Relaxed structures: Ni3Sn

In Ni3Sn, every Ni atom was replaced by Pt or Au. Each began in the structure of Ni3Sn, and the atoms and the lattice relaxed within its symmetry.

Ni3Sn (P63/mmc), relaxed in optPBE-vdW (VASP):
{"group": "P6_3/mmc", "cell": {"a": 5.333, "c": 4.271}, "sites": [["Ni", "6h", 0.1595, 0.319, 0.25], ["Sn", "2d", "1/3", "2/3", 0.75]]}

Ni3Sn (P63/mmc), relaxed in revTPSS (VASP):
{"group": "P6_3/mmc", "cell": {"a": 5.226, "c": 4.191}, "sites": [["Ni", "6h", 0.1594, 0.3188, 0.25], ["Sn", "2d", "1/3", "2/3", 0.75]]}

Pt3Sn (P63/mmc), relaxed in optPBE-vdW (VASP):
{"group": "P6_3/mmc", "cell": {"a": 5.796, "c": 4.686}, "sites": [["Pt", "6h", 0.1656, 0.3311, 0.25], ["Sn", "2d", "1/3", "2/3", 0.75]]}

Pt3Sn (P63/mmc), relaxed in revTPSS (VASP):
{"group": "P6_3/mmc", "cell": {"a": 5.683, "c": 4.612}, "sites": [["Pt", "6h", 0.1654, 0.3308, 0.25], ["Sn", "2d", "1/3", "2/3", 0.75]]}

Au3Sn (P63/mmc), unstable to distortion according to a learned potential, relaxed in r2SCAN (our DFT code):
{"group": "P6_3/mmc", "cell": {"a": 5.741, "c": 5.422}, "sites": [["Au", "6h", 0.166, 0.332, 0.25], ["Sn", "2d", "1/3", "2/3", 0.75]]}

Au3Sn (P63/mmc), unstable to distortion according to a learned potential, relaxed in PBEsol (our DFT code):
{"group": "P6_3/mmc", "cell": {"a": 5.737, "c": 5.244}, "sites": [["Au", "6h", 0.1655, 0.331, 0.25], ["Sn", "2d", "1/3", "2/3", 0.75]]}

Au3Sn (P63/mmc), unstable to distortion according to a learned potential, relaxed in optPBE-vdW (VASP):
{"group": "P6_3/mmc", "cell": {"a": 5.881, "c": 5.396}, "sites": [["Au", "6h", 0.1656, 0.3311, 0.25], ["Sn", "2d", "1/3", "2/3", 0.75]]}

Au3Sn (P63/mmc), unstable to distortion according to a learned potential, relaxed in revTPSS (VASP) (doubtful: it relaxed to a cell whose proportions differ from the given one's by over 8%):
{"group": "P6_3/mmc", "cell": {"a": 5.836, "c": 5.025}, "sites": [["Au", "6h", 0.165, 0.3301, 0.25], ["Sn", "2d", "1/3", "2/3", 0.75]]}

Pt3Sn (P63/mmc), held on the lattice of Ni3Sn, relaxed in r2SCAN (our DFT code):
{"group": "P6_3/mmc", "cell": {"a": 5.246, "c": 4.206}, "sites": [["Pt", "6h", 0.1665, 0.3331, 0.25], ["Sn", "2d", "1/3", "2/3", 0.75]]}

Pt3Sn (P63/mmc), held on the lattice of Ni3Sn, relaxed in PBEsol (our DFT code):
{"group": "P6_3/mmc", "cell": {"a": 5.231, "c": 4.192}, "sites": [["Pt", "6h", 0.1664, 0.3328, 0.25], ["Sn", "2d", "1/3", "2/3", 0.75]]}

Pt3Sn (P63/mmc), held on the lattice of Ni3Sn, relaxed in optPBE-vdW (VASP):
{"group": "P6_3/mmc", "cell": {"a": 5.333, "c": 4.271}, "sites": [["Pt", "6h", 0.1665, 0.3329, 0.25], ["Sn", "2d", "1/3", "2/3", 0.75]]}

Pt3Sn (P63/mmc), held on the lattice of Ni3Sn, relaxed in revTPSS (VASP):
{"group": "P6_3/mmc", "cell": {"a": 5.226, "c": 4.191}, "sites": [["Pt", "6h", 0.1662, 0.3325, 0.25], ["Sn", "2d", "1/3", "2/3", 0.75]]}
